Relaxed structures: Rh2CuSi

In Rh2CuSi, one Cu atom in 8 was replaced by Mn, Ni or Zn. All runs used one cell of 32 atoms, in which the atoms and the lattice relaxed.

Rh2CuSi (Fm-3m), relaxed in r2SCAN+rVV10:
{"group": "Fm-3m", "cell": {"a": 5.824}, "sites": [["Cu", "4a", 0, 0, 0], ["Rh", "8c", 0.25, 0.25, 0.25], ["Si", "4b", 0, 0, 0.5]]}

Rh2CuSi (Fm-3m), relaxed in HSE12s:
{"group": "Fm-3m", "cell": {"a": 5.811}, "sites": [["Cu", "4a", 0, 0, 0], ["Rh", "8c", 0.25, 0.25, 0.25], ["Si", "4b", 0, 0, 0.5]]}

Mn substituting for Cu in Rh2CuSi (Fm-3m), 1 in 8, spin-polarized, relaxed in r2SCAN:
{"group": "Fm-3m", "cell": {"a": 11.705}, "sites": [["Cu", "4b", 0, 0, 0.5], ["Cu", "24d", 0, 0.25, 0.25], ["Mn", "4a", 0, 0, 0], ["Rh", "32f", 0.1252, 0.1252, 0.3748], ["Rh", "32f", 0.1255, 0.1255, 0.1255], ["Si", "8c", 0.25, 0.25, 0.25], ["Si", "24e", 0, 0, 0.2513]]}

Mn substituting for Cu in Rh2CuSi (Fm-3m), 1 in 8, spin-polarized, relaxed in PBEsol:
{"group": "Fm-3m", "cell": {"a": 11.667}, "sites": [["Cu", "4b", 0, 0, 0.5], ["Cu", "24d", 0, 0.25, 0.25], ["Mn", "4a", 0, 0, 0], ["Rh", "32f", 0.1248, 0.1248, 0.1248], ["Rh", "32f", 0.1254, 0.1254, 0.3746], ["Si", "8c", 0.25, 0.25, 0.25], ["Si", "24e", 0, 0, 0.2513]]}

Mn substituting for Cu in Rh2CuSi (Fm-3m), 1 in 8, spin-polarized, relaxed in r2SCAN+rVV10:
{"group": "Fm-3m", "cell": {"a": 11.672}, "sites": [["Cu", "4b", 0, 0, 0.5], ["Cu", "24d", 0, 0.25, 0.25], ["Mn", "4a", 0, 0, 0], ["Rh", "32f", 0.1252, 0.1252, 0.3748], ["Rh", "32f", 0.1255, 0.1255, 0.1255], ["Si", "8c", 0.25, 0.25, 0.25], ["Si", "24e", 0, 0, 0.2512]]}

Mn substituting for Cu in Rh2CuSi (Fm-3m), 1 in 8, spin-polarized, relaxed in HSE12s:
{"group": "Fm-3m", "cell": {"a": 11.656}, "sites": [["Cu", "4b", 0, 0, 0.5], ["Cu", "24d", 0, 0.25, 0.25], ["Mn", "4a", 0, 0, 0], ["Rh", "32f", 0.1251, 0.1251, 0.3749], ["Rh", "32f", 0.1257, 0.1257, 0.1257], ["Si", "8c", 0.25, 0.25, 0.25], ["Si", "24e", 0, 0, 0.2521]]}

Mn substituting for Cu in Rh2CuSi (Fm-3m), 1 in 8, spin-polarized, relaxed in HSE06:
{"group": "Fm-3m", "cell": {"a": 11.686}, "sites": [["Cu", "4b", 0, 0, 0.5], ["Cu", "24d", 0, 0.25, 0.25], ["Mn", "4a", 0, 0, 0], ["Rh", "32f", 0.1251, 0.1251, 0.3749], ["Rh", "32f", 0.1256, 0.1256, 0.1256], ["Si", "8c", 0.25, 0.25, 0.25], ["Si", "24e", 0, 0, 0.2518]]}

Ni substituting for Cu in Rh2CuSi (Fm-3m), 1 in 8, spin-polarized, relaxed in r2SCAN:
{"group": "Fm-3m", "cell": {"a": 11.677}, "sites": [["Cu", "4b", 0, 0, 0.5], ["Cu", "24d", 0, 0.25, 0.25], ["Ni", "4a", 0, 0, 0], ["Rh", "32f", 0.124, 0.124, 0.124], ["Rh", "32f", 0.1254, 0.1254, 0.3746], ["Si", "8c", 0.25, 0.25, 0.25], ["Si", "24e", 0, 0, 0.2503]]}

Ni substituting for Cu in Rh2CuSi (Fm-3m), 1 in 8, spin-polarized, relaxed in PBEsol:
{"group": "Fm-3m", "cell": {"a": 11.643}, "sites": [["Cu", "4b", 0, 0, 0.5], ["Cu", "24d", 0, 0.25, 0.25], ["Ni", "4a", 0, 0, 0], ["Rh", "32f", 0.124, 0.124, 0.124], ["Rh", "32f", 0.1253, 0.1253, 0.3747], ["Si", "8c", 0.25, 0.25, 0.25], ["Si", "24e", 0, 0, 0.2499]]}

Ni substituting for Cu in Rh2CuSi (Fm-3m), 1 in 8, spin-polarized, relaxed in r2SCAN+rVV10:
{"group": "Fm-3m", "cell": {"a": 11.645}, "sites": [["Cu", "4b", 0, 0, 0.5], ["Cu", "24d", 0, 0.25, 0.25], ["Ni", "4a", 0, 0, 0], ["Rh", "32f", 0.124, 0.124, 0.124], ["Rh", "32f", 0.1254, 0.1254, 0.3746], ["Si", "8c", 0.25, 0.25, 0.25], ["Si", "24e", 0, 0, 0.2503]]}

Ni substituting for Cu in Rh2CuSi (Fm-3m), 1 in 8, spin-polarized, relaxed in HSE12s (doubtful):
{"group": "Fm-3m", "cell": {"a": 11.625}, "sites": [["Cu", "4b", 0, 0, 0.5], ["Cu", "24d", 0, 0.25, 0.25], ["Ni", "4a", 0, 0, 0], ["Rh", "32f", 0.1232, 0.1232, 0.1232], ["Rh", "32f", 0.1258, 0.1258, 0.3742], ["Si", "8c", 0.25, 0.25, 0.25], ["Si", "24e", 0, 0, 0.2517]]}

Ni substituting for Cu in Rh2CuSi (Fm-3m), 1 in 8, spin-polarized, relaxed in HSE06 (doubtful):
{"group": "Fm-3m", "cell": {"a": 11.658}, "sites": [["Cu", "4b", 0, 0, 0.5], ["Cu", "24d", 0, 0.25, 0.25], ["Ni", "4a", 0, 0, 0], ["Rh", "32f", 0.1234, 0.1234, 0.1234], ["Rh", "32f", 0.1257, 0.1257, 0.3743], ["Si", "8c", 0.25, 0.25, 0.25], ["Si", "24e", 0, 0, 0.2513]]}

Zn substituting for Cu in Rh2CuSi (Fm-3m), 1 in 8, relaxed in r2SCAN:
{"group": "Fm-3m", "cell": {"a": 11.69}, "sites": [["Cu", "4b", 0, 0, 0.5], ["Cu", "24d", 0, 0.25, 0.25], ["Rh", "32f", 0.1247, 0.1247, 0.1247], ["Rh", "32f", 0.1254, 0.1254, 0.3746], ["Si", "8c", 0.25, 0.25, 0.25], ["Si", "24e", 0, 0, 0.252], ["Zn", "4a", 0, 0, 0]]}

Zn substituting for Cu in Rh2CuSi (Fm-3m), 1 in 8, relaxed in PBEsol:
{"group": "Fm-3m", "cell": {"a": 11.659}, "sites": [["Cu", "4b", 0, 0, 0.5], ["Cu", "24d", 0, 0.25, 0.25], ["Rh", "32f", 0.1247, 0.1247, 0.1247], ["Rh", "32f", 0.1254, 0.1254, 0.3746], ["Si", "8c", 0.25, 0.25, 0.25], ["Si", "24e", 0, 0, 0.2521], ["Zn", "4a", 0, 0, 0]]}

Zn substituting for Cu in Rh2CuSi (Fm-3m), 1 in 8, relaxed in r2SCAN+rVV10:
{"group": "Fm-3m", "cell": {"a": 11.658}, "sites": [["Cu", "4b", 0, 0, 0.5], ["Cu", "24d", 0, 0.25, 0.25], ["Rh", "32f", 0.1247, 0.1247, 0.1247], ["Rh", "32f", 0.1254, 0.1254, 0.3746], ["Si", "8c", 0.25, 0.25, 0.25], ["Si", "24e", 0, 0, 0.252], ["Zn", "4a", 0, 0, 0]]}

Zn substituting for Cu in Rh2CuSi (Fm-3m), 1 in 8, relaxed in HSE12s:
{"group": "Fm-3m", "cell": {"a": 11.634}, "sites": [["Cu", "4b", 0, 0, 0.5], ["Cu", "24d", 0, 0.25, 0.25], ["Rh", "32f", 0.1245, 0.1245, 0.1245], ["Rh", "32f", 0.1254, 0.1254, 0.3746], ["Si", "8c", 0.25, 0.25, 0.25], ["Si", "24e", 0, 0, 0.2523], ["Zn", "4a", 0, 0, 0]]}

Zn substituting for Cu in Rh2CuSi (Fm-3m), 1 in 8, relaxed in HSE06:
{"group": "Fm-3m", "cell": {"a": 11.669}, "sites": [["Cu", "4b", 0, 0, 0.5], ["Cu", "24d", 0, 0.25, 0.25], ["Rh", "32f", 0.1245, 0.1245, 0.1245], ["Rh", "32f", 0.1254, 0.1254, 0.3746], ["Si", "8c", 0.25, 0.25, 0.25], ["Si", "24e", 0, 0, 0.2523], ["Zn", "4a", 0, 0, 0]]}
